Relaxed structures: NbSnSe2Te2

In NbSnSe2Te2 at 3 GPa, every Nb atom was replaced by Zr or Hf. Each began in the structure of NbSnSe2Te2, and the atoms and the lattice relaxed at 3 GPa within its symmetry.

ZrSnSe2Te2 (P-6m2), at 3 GPa, relaxed in PBE+D3(BJ) (VASP):
{"group": "P-6m2", "cell": {"a": 3.757, "c": 12.306}, "sites": [["Se", "2h", "1/3", "2/3", 0.1413], ["Sn", "1a", 0, 0, 0], ["Te", "2g", 0, 0, 0.3482], ["Zr", "1d", "1/3", "2/3", 0.5]]}

HfSnSe2Te2 (P-6m2), at 3 GPa, relaxed in PBE+D3(BJ) (VASP):
{"group": "P-6m2", "cell": {"a": 3.757, "c": 12.291}, "sites": [["Hf", "1d", "1/3", "2/3", 0.5], ["Se", "2h", "1/3", "2/3", 0.1412], ["Sn", "1a", 0, 0, 0], ["Te", "2g", 0, 0, 0.3499]]}
